Relaxed structures: Al3NAsSb

One point defect at a time was put into Al3NAsSb: N vacancy (site 1 of 2); Al vacancy (site 1 of 6). The perfect cell has 36 atoms. Its lattice was held, and the atoms relaxed.

Al3NAsSb (Cm), relaxed in PBEsol (VASP):
{"group": "Cm", "cell": {"a": 14.338, "b": 3.665, "c": 9.152, "beta": 105.07}, "sites": [["Al", "2a", 0.0578, 0.5, 0.678], ["Al", "2a", 0.062, 0.5, 0.1275], ["Al", "2a", 0.2362, 0, 0.3931], ["Al", "2a", 0.3226, 0, 0.1183], ["Al", "2a", 0.4063, 0.5, 0.7589], ["Al", "2a", 0.4211, 0.5, 0.4128], ["As", "2a", 0.058, 0, 0.2906], ["As", "2a", 0.4184, 0, 0.9286], ["N", "2a", 0.3572, 0, 0.3371], ["N", "2a", 0.4911, 0.5, 0.6274], ["Sb", "2a", 0.1933, 0.5, 0.981], ["Sb", "2a", 0.2281, 0.5, 0.5948]]}

A neutral N vacancy (site 1 of 2) in Al3NAsSb (Cm), 36-atom cell, relaxed in PBEsol (VASP):
35
Lattice="7.1689 -5.4978 0.047 7.1689 5.4978 0.047 -2.4367 0 8.8213" pbc="T T T"
Al 11.358 -1.833 1.083
Al 4.425 0.064 1.075
Al 11.594 1.769 1.122
Al 7.608 -3.68 1.152
Al 7.608 0.015 1.152
Al 7.752 3.665 1.257
As 7.187 -1.833 2.643
As 0.108 0.011 2.637
As 7.277 1.821 2.684
N 4.273 -3.825 2.972
N 4.273 0.16 2.972
N 4.203 3.665 2.978
Al 9.497 -1.833 3.54
Al 2.44 0.036 3.472
Al 9.609 1.797 3.519
Al 4.89 -1.833 3.717
Al 12.146 -0.072 3.733
Al 4.977 1.904 3.686
Sb 2.106 -1.833 5.334
Sb 1.82 1.821 5.337
Sb 8.989 0.012 5.384
N 5.502 2.036 5.599
N 5.502 5.295 5.599
Al 6.336 -3.967 6.041
Al 6.336 0.302 6.041
Al 6.503 3.665 5.959
Al 4.711 -1.833 6.441
Al 11.155 -0.04 6.847
Al 3.986 1.873 6.8
As 3.695 -3.522 8.094
As 3.695 -0.143 8.094
As 3.687 3.665 8.354
Sb 0.388 -1.833 8.731
Sb 7.46 0.101 8.714
Sb 0.291 1.732 8.667

A neutral Al vacancy (site 1 of 6) in Al3NAsSb (Cm), 36-atom cell, relaxed in PBEsol (VASP):
35
Lattice="7.1689 -5.4978 0.047 7.1689 5.4978 0.047 -2.4367 0 8.8213" pbc="T T T"
Al 7.679 -3.606 1.11
Al 11.682 -1.819 1.085
Al 4.246 0 1.08
Al 11.682 1.819 1.085
Al 7.679 3.606 1.11
Al 7.66 0 1.173
As 0.245 0 2.49
As 7.288 -1.819 2.665
As 7.288 1.819 2.665
N 4.343 -3.71 2.98
N 4.259 0 3.026
N 4.343 3.71 2.98
Al 9.648 -1.589 3.535
Al 9.648 1.589 3.535
Al 2.424 0 3.617
Al 4.988 -1.875 3.704
Al 12.358 0 3.708
Al 4.988 1.875 3.704
Sb 1.785 -2.005 5.258
Sb 1.785 2.005 5.258
N -1.464 0 5.409
N 5.425 -1.892 5.599
N 5.425 1.892 5.599
Sb 9.06 0 5.75
Al 6.301 0 5.941
Al 6.261 -3.774 6.034
Al 6.261 3.774 6.034
Al 3.914 -1.961 6.799
Al 3.914 1.961 6.799
As 3.772 -4.038 8.075
As 3.772 4.038 8.075
As 3.658 0 8.202
Sb 0.372 -1.936 8.672
Sb 0.372 1.936 8.672
Sb 7.525 0 8.759
